Relaxed structures: HfC

In HfC, one C atom in 16 was replaced by F or Br. All runs used one cell of 32 atoms, in which the atoms and the lattice relaxed.

HfC (Fm-3m), relaxed in r2SCAN+SOC (our DFT code):
{"group": "Fm-3m", "cell": {"a": 4.637}, "sites": [["C", "4b", 0, 0, 0.5], ["Hf", "4a", 0, 0, 0]]}

F substituting for C in HfC (Fm-3m), 1 in 16, relaxed in r2SCAN (our DFT code):
{"group": "Im-3m", "cell": {"a": 9.298}, "sites": [["C", "6b", 0, 0, 0.5], ["C", "24h", 0, 0.2483, 0.2483], ["F", "2a", 0, 0, 0], ["Hf", "8c", 0.25, 0.25, 0.25], ["Hf", "12d", 0, 0.25, 0.5], ["Hf", "12e", 0, 0, 0.2639]]}

F substituting for C in HfC (Fm-3m), 1 in 16, relaxed in PBEsol (our DFT code):
{"group": "Im-3m", "cell": {"a": 9.234}, "sites": [["C", "6b", 0, 0, 0.5], ["C", "24h", 0, 0.2485, 0.2485], ["F", "2a", 0, 0, 0], ["Hf", "8c", 0.25, 0.25, 0.25], ["Hf", "12d", 0, 0.25, 0.5], ["Hf", "12e", 0, 0, 0.2631]]}

F substituting for C in HfC (Fm-3m), 1 in 16, relaxed in GAM (VASP):
{"group": "Im-3m", "cell": {"a": 9.267}, "sites": [["C", "6b", 0, 0, 0.5], ["C", "24h", 0, 0.2479, 0.2479], ["F", "2a", 0, 0, 0], ["Hf", "8c", 0.25, 0.25, 0.25], ["Hf", "12d", 0, 0.25, 0.5], ["Hf", "12e", 0, 0, 0.2647]]}

F substituting for C in HfC (Fm-3m), 1 in 16, relaxed in r2SCAN+SOC (our DFT code):
{"group": "Im-3m", "cell": {"a": 9.291}, "sites": [["C", "6b", 0, 0, 0.5], ["C", "24h", 0, 0.2483, 0.2483], ["F", "2a", 0, 0, 0], ["Hf", "8c", 0.25, 0.25, 0.25], ["Hf", "12d", 0, 0.25, 0.5], ["Hf", "12e", 0, 0, 0.2639]]}

F substituting for C in HfC (Fm-3m), 1 in 16, relaxed in HSE06 (our DFT code):
{"group": "Im-3m", "cell": {"a": 9.299}, "sites": [["C", "6b", 0, 0, 0.5], ["C", "24h", 0, 0.2483, 0.2483], ["F", "2a", 0, 0, 0], ["Hf", "8c", 0.25, 0.25, 0.25], ["Hf", "12d", 0, 0.25, 0.5], ["Hf", "12e", 0, 0, 0.2638]]}

Br substituting for C in HfC (Fm-3m), 1 in 16, relaxed in r2SCAN (our DFT code):
{"group": "Im-3m", "cell": {"a": 9.394}, "sites": [["Br", "2a", 0, 0, 0], ["C", "6b", 0, 0, 0.5], ["C", "24h", 0, 0.2497, 0.2497], ["Hf", "8c", 0.25, 0.25, 0.25], ["Hf", "12d", 0, 0.25, 0.5], ["Hf", "12e", 0, 0, 0.2715]]}

Br substituting for C in HfC (Fm-3m), 1 in 16, relaxed in PBEsol (our DFT code):
{"group": "Im-3m", "cell": {"a": 9.326}, "sites": [["Br", "2a", 0, 0, 0], ["C", "6b", 0, 0, 0.5], ["C", "24h", 0, 0.2497, 0.2497], ["Hf", "8c", 0.25, 0.25, 0.25], ["Hf", "12d", 0, 0.25, 0.5], ["Hf", "12e", 0, 0, 0.2706]]}

Br substituting for C in HfC (Fm-3m), 1 in 16, relaxed in GAM (VASP):
{"group": "Im-3m", "cell": {"a": 9.368}, "sites": [["Br", "2a", 0, 0, 0], ["C", "6b", 0, 0, 0.5], ["C", "24h", 0, 0.2494, 0.2494], ["Hf", "8c", 0.25, 0.25, 0.25], ["Hf", "12d", 0, 0.25, 0.5], ["Hf", "12e", 0, 0, 0.2729]]}

Br substituting for C in HfC (Fm-3m), 1 in 16, relaxed in r2SCAN+SOC (our DFT code):
{"group": "Im-3m", "cell": {"a": 9.387}, "sites": [["Br", "2a", 0, 0, 0], ["C", "6b", 0, 0, 0.5], ["C", "24h", 0, 0.2497, 0.2497], ["Hf", "8c", 0.25, 0.25, 0.25], ["Hf", "12d", 0, 0.25, 0.5], ["Hf", "12e", 0, 0, 0.2715]]}

Br substituting for C in HfC (Fm-3m), 1 in 16, relaxed in HSE06 (our DFT code):
{"group": "Im-3m", "cell": {"a": 9.391}, "sites": [["Br", "2a", 0, 0, 0], ["C", "6b", 0, 0, 0.5], ["C", "24h", 0, 0.2496, 0.2496], ["Hf", "8c", 0.25, 0.25, 0.25], ["Hf", "12d", 0, 0.25, 0.5], ["Hf", "12e", 0, 0, 0.2712]]}
